Relaxed structures: Ir5GaAl4

One point defect at a time was put into Ir5GaAl4: Ga-on-Al antisite (site 2 of 2); Ir vacancy (site 1 of 3); Ga-on-Ir antisite (site 1 of 3). The perfect cell has 40 atoms. Its lattice was held, and the atoms relaxed.

Ir5GaAl4 (P4/mmm), relaxed in r2SCAN+D3(BJ)-ATM:
{"group": "P4/mmm", "cell": {"a": 2.996, "c": 14.922}, "sites": [["Al", "2h", 0.5, 0.5, 0.0997], ["Al", "2h", 0.5, 0.5, 0.2989], ["Ga", "1d", 0.5, 0.5, 0.5], ["Ir", "1a", 0, 0, 0], ["Ir", "2g", 0, 0, 0.1993], ["Ir", "2g", 0, 0, 0.3986]]}

A neutral Ga-on-Al antisite (site 2 of 2) in Ir5GaAl4 (P4/mmm), 40-atom cell, relaxed in r2SCAN:
{"group": "I4mm", "cell": {"a": 6.006, "c": 29.92}, "sites": [["Al", "2a", 0, 0, 0.1006], ["Al", "2a", 0, 0, 0.2001], ["Al", "2a", 0, 0, 0.2995], ["Al", "2a", 0, 0, 0.6006], ["Al", "2a", 0, 0, 0.7001], ["Al", "2a", 0, 0, 0.7999], ["Al", "2a", 0, 0, 0.8995], ["Al", "4b", 0, 0.5, 0.1006], ["Al", "4b", 0, 0.5, 0.2001], ["Al", "4b", 0, 0.5, 0.2998], ["Al", "4b", 0, 0.5, 0.3995], ["Ga", "2a", 0, 0, 0.3994], ["Ga", "2a", 0, 0, 0.5004], ["Ga", "2a", 0, 0, 0.9999], ["Ga", "4b", 0, 0.5, 0.0001], ["Ir", "8c", 0.2495, 0.2495, 0.8495], ["Ir", "8c", 0.2496, 0.2496, 0.9494], ["Ir", "8c", 0.2499, 0.2499, 0.0508], ["Ir", "8c", 0.2499, 0.2499, 0.7499], ["Ir", "8c", 0.25, 0.25, 0.6504]]}

A neutral Ga-on-Al antisite (site 2 of 2) in Ir5GaAl4 (P4/mmm), 40-atom cell, relaxed in PBEsol:
{"group": "I4mm", "cell": {"a": 5.998, "c": 29.878}, "sites": [["Al", "2a", 0, 0, 0.1005], ["Al", "2a", 0, 0, 0.2001], ["Al", "2a", 0, 0, 0.2995], ["Al", "2a", 0, 0, 0.6005], ["Al", "2a", 0, 0, 0.7001], ["Al", "2a", 0, 0, 0.7999], ["Al", "2a", 0, 0, 0.8995], ["Al", "4b", 0, 0.5, 0.1005], ["Al", "4b", 0, 0.5, 0.2001], ["Al", "4b", 0, 0.5, 0.2998], ["Al", "4b", 0, 0.5, 0.3995], ["Ga", "2a", 0, 0, 0.3995], ["Ga", "2a", 0, 0, 0.5004], ["Ga", "2a", 0, 0, 0.9999], ["Ga", "4b", 0, 0.5, 0.0001], ["Ir", "8c", 0.2495, 0.2495, 0.8495], ["Ir", "8c", 0.2496, 0.2496, 0.9494], ["Ir", "8c", 0.2498, 0.2498, 0.0508], ["Ir", "8c", 0.2499, 0.2499, 0.7499], ["Ir", "8c", 0.25, 0.25, 0.6504]]}

A neutral Ga-on-Al antisite (site 2 of 2) in Ir5GaAl4 (P4/mmm), 40-atom cell, relaxed in r2SCAN+D3(BJ)-ATM:
{"group": "I4mm", "cell": {"a": 5.993, "c": 29.844}, "sites": [["Al", "2a", 0, 0, 0.1006], ["Al", "2a", 0, 0, 0.2001], ["Al", "2a", 0, 0, 0.2995], ["Al", "2a", 0, 0, 0.6006], ["Al", "2a", 0, 0, 0.7001], ["Al", "2a", 0, 0, 0.7999], ["Al", "2a", 0, 0, 0.8995], ["Al", "4b", 0, 0.5, 0.1006], ["Al", "4b", 0, 0.5, 0.2001], ["Al", "4b", 0, 0.5, 0.2997], ["Al", "4b", 0, 0.5, 0.3995], ["Ga", "2a", 0, 0, 0.3994], ["Ga", "2a", 0, 0, 0.5004], ["Ga", "2a", 0, 0, 0.9999], ["Ga", "4b", 0, 0.5, 0.0001], ["Ir", "8c", 0.2495, 0.2495, 0.8495], ["Ir", "8c", 0.2496, 0.2496, 0.9494], ["Ir", "8c", 0.2499, 0.2499, 0.0508], ["Ir", "8c", 0.2499, 0.2499, 0.7499], ["Ir", "8c", 0.25, 0.25, 0.6504]]}

A neutral Ir vacancy (site 1 of 3) in Ir5GaAl4 (P4/mmm), 40-atom cell, relaxed in r2SCAN:
{"group": "I4/mmm", "cell": {"a": 6.006, "c": 29.92}, "sites": [["Al", "16m", 0.2389, 0.2389, 0.0472], ["Al", "16m", 0.2488, 0.2488, 0.3517], ["Ga", "8f", 0.25, 0.25, 0.25], ["Ir", "2b", 0, 0, 0.5], ["Ir", "4c", 0, 0.5, 0], ["Ir", "4e", 0, 0, 0.1008], ["Ir", "4e", 0, 0, 0.2005], ["Ir", "4e", 0, 0, 0.3015], ["Ir", "4e", 0, 0, 0.402], ["Ir", "8g", 0, 0.5, 0.099], ["Ir", "8g", 0, 0.5, 0.199]]}

A neutral Ir vacancy (site 1 of 3) in Ir5GaAl4 (P4/mmm), 40-atom cell, relaxed in PBEsol:
{"group": "I4/mmm", "cell": {"a": 5.998, "c": 29.878}, "sites": [["Al", "16m", 0.2388, 0.2388, 0.0473], ["Al", "16m", 0.2487, 0.2487, 0.3516], ["Ga", "8f", 0.25, 0.25, 0.25], ["Ir", "2b", 0, 0, 0.5], ["Ir", "4c", 0, 0.5, 0], ["Ir", "4e", 0, 0, 0.101], ["Ir", "4e", 0, 0, 0.2005], ["Ir", "4e", 0, 0, 0.3014], ["Ir", "4e", 0, 0, 0.402], ["Ir", "8g", 0, 0.5, 0.099], ["Ir", "8g", 0, 0.5, 0.199]]}

A neutral Ir vacancy (site 1 of 3) in Ir5GaAl4 (P4/mmm), 40-atom cell, relaxed in r2SCAN+D3(BJ)-ATM:
{"group": "I4/mmm", "cell": {"a": 5.993, "c": 29.844}, "sites": [["Al", "16m", 0.2388, 0.2388, 0.0472], ["Al", "16m", 0.2488, 0.2488, 0.3517], ["Ga", "8f", 0.25, 0.25, 0.25], ["Ir", "2b", 0, 0, 0.5], ["Ir", "4c", 0, 0.5, 0], ["Ir", "4e", 0, 0, 0.1008], ["Ir", "4e", 0, 0, 0.2004], ["Ir", "4e", 0, 0, 0.3015], ["Ir", "4e", 0, 0, 0.402], ["Ir", "8g", 0, 0.5, 0.099], ["Ir", "8g", 0, 0.5, 0.199]]}

A neutral Ga-on-Ir antisite (site 1 of 3) in Ir5GaAl4 (P4/mmm), 40-atom cell, relaxed in r2SCAN:
{"group": "I4/mmm", "cell": {"a": 6.006, "c": 29.92}, "sites": [["Al", "16m", 0.2472, 0.2472, 0.4494], ["Al", "16m", 0.2488, 0.2488, 0.1498], ["Ga", "2a", 0, 0, 0], ["Ga", "8f", 0.25, 0.25, 0.25], ["Ir", "2b", 0, 0, 0.5], ["Ir", "4c", 0, 0.5, 0], ["Ir", "4e", 0, 0, 0.0999], ["Ir", "4e", 0, 0, 0.2005], ["Ir", "4e", 0, 0, 0.301], ["Ir", "4e", 0, 0, 0.3995], ["Ir", "8g", 0, 0.5, 0.0998], ["Ir", "8g", 0, 0.5, 0.1994]]}

A neutral Ga-on-Ir antisite (site 1 of 3) in Ir5GaAl4 (P4/mmm), 40-atom cell, relaxed in PBEsol:
{"group": "I4/mmm", "cell": {"a": 5.998, "c": 29.878}, "sites": [["Al", "16m", 0.2472, 0.2472, 0.4494], ["Al", "16m", 0.2488, 0.2488, 0.1499], ["Ga", "2a", 0, 0, 0], ["Ga", "8f", 0.25, 0.25, 0.25], ["Ir", "2b", 0, 0, 0.5], ["Ir", "4c", 0, 0.5, 0], ["Ir", "4e", 0, 0, 0.0999], ["Ir", "4e", 0, 0, 0.2004], ["Ir", "4e", 0, 0, 0.3009], ["Ir", "4e", 0, 0, 0.3995], ["Ir", "8g", 0, 0.5, 0.0998], ["Ir", "8g", 0, 0.5, 0.1994]]}

A neutral Ga-on-Ir antisite (site 1 of 3) in Ir5GaAl4 (P4/mmm), 40-atom cell, relaxed in r2SCAN+D3(BJ)-ATM:
{"group": "I4/mmm", "cell": {"a": 5.993, "c": 29.844}, "sites": [["Al", "16m", 0.2473, 0.2473, 0.4494], ["Al", "16m", 0.2488, 0.2488, 0.1498], ["Ga", "2a", 0, 0, 0], ["Ga", "8f", 0.25, 0.25, 0.25], ["Ir", "2b", 0, 0, 0.5], ["Ir", "4c", 0, 0.5, 0], ["Ir", "4e", 0, 0, 0.0998], ["Ir", "4e", 0, 0, 0.2004], ["Ir", "4e", 0, 0, 0.301], ["Ir", "4e", 0, 0, 0.3996], ["Ir", "8g", 0, 0.5, 0.0998], ["Ir", "8g", 0, 0.5, 0.1994]]}
